Monoclinic Ta11NbSe48I4 from first principles

Ta11NbSe48I4 was modelled from Nb3Se12I (P4/mnc) by replacing 91.7% of the Nb by Ta in an ordered pattern.

Our DFT code relaxed the cell in PBEsol, with our DFT code's soft PAW datasets, plane waves to 420 eV, Gaussian smearing of 0.02 eV. That geometry also served for G0W0@r2SCAN (VASP).

Computing times, on virtual CPUs of a shared AMD EPYC server
Method | k-points | One run
PBEsol (our DFT code) | 3×3×1 | 94 s on 12 CPUs
MVS (VASP) | 3×3×1 | not given
r2SCAN (our DFT code) | 3×3×1 | 31 s on 16 CPUs
HSE06 (VASP) | 1×1×1 | not given
G0W0@r2SCAN (VASP) | 1×1×1 | not given
One run is the wall time to compute the 64-atom cell from scratch, at fixed geometry with those k-points, plus any analysis of its bands, orbitals and charges, which differs between methods.

The G0W0@r2SCAN gap is rough, as its basis and k-mesh aren't fully converged. Spin-orbit coupling is left out of the properties listed below, though the crystal holds I. The formation energy's elemental references include the I2 molecule.

The crystal is monoclinic (P2). Its primitive cell in POSCAR format:
Ta11NbSe48I4
1.0
9.3808 0.0009 0
0.0009 9.3869 0
0 0 19.0479
Se Ta Nb I
48 11 1 4
Direct
0.9498 0.2866 0.6732
0.0502 0.7134 0.6732
0.7824 0.4483 0.8312
0.2821 0.0516 0.6689
0.7179 0.9484 0.6689
0.5502 0.7867 0.8268
0.4498 0.2133 0.8268
0.2176 0.5517 0.8312
0.0519 0.7176 0.3313
0.9481 0.2824 0.3313
0.2133 0.5501 0.1732
0.7133 0.95 0.3266
0.2867 0.05 0.3266
0.448 0.2177 0.1685
0.552 0.7823 0.1685
0.2005 0.6112 0.5005
0.7867 0.4499 0.1732
0.6898 0.1275 0.1593
0.3102 0.8725 0.1593
0.6227 0.1886 0.3378
0.3773 0.8114 0.3378
0.8771 0.6886 0.1621
0.8102 0.6275 0.3407
0.1898 0.3725 0.3407
0.8726 0.6897 0.8406
0.3112 0.8771 0.838
0.6888 0.1229 0.838
0.3719 0.8106 0.6597
0.6281 0.1894 0.6597
0.1274 0.3103 0.8406
0.1888 0.3771 0.6621
0.8112 0.6229 0.6621
0.2258 0.4743 0.0011
0.5257 0.2255 0.9988
0.4743 0.7745 0.9988
0.7259 0.0249 0.4987
0.2741 0.9751 0.4987
0.7742 0.5257 0.0011
0.9746 0.7257 0.5011
0.0254 0.2743 0.5011
0.8884 0.2998 0.0005
0.7004 0.8886 0.9994
0.2996 0.1114 0.9994
0.3881 0.2003 0.4989
0.6119 0.7997 0.4989
0.1116 0.7002 0.0005
0.7995 0.3888 0.5005
0.1229 0.3114 0.1621
0.5 0 0.7448
0 0.5 0.755
0.5 0 0.2445
0 0.5 0.2553
0 0.5 0.5796
0.5 0 0.9203
0 0.5 0.9198
0 0.5 0.4199
0.5 0 0.4204
0.5 0 0.0802
0 0.5 0.0795
0.5 0 0.5801
0.5 0.5 0.6281
0 0 0.8737
0.5 0.5 0.374
0 0 0.127

At 0 K, PBEsol finds no imaginary vibration at the zone centre, though r2SCAN in our DFT code finds a vibration that is very soft or unstable.

Method | Band gap (eV) | Formation energy (eV/atom) | Volume per atom (Å³) | Bulk modulus (GPa)
PBEsol | 0.33 | −0.560 | 26.21 | 23
G0W0@r2SCAN | 0.68 | n/a | n/a | n/a

In PBEsol the gap is nearly direct; the valence edge is mainly Ta d and Se p; the conduction edge is mainly Ta d and Se p. The machine-learned potential PET-OMat-S disagrees on the volume per atom, giving 29.18 Å³. r2SCAN in our DFT code disagrees on the volume per atom, giving 28.34 Å³.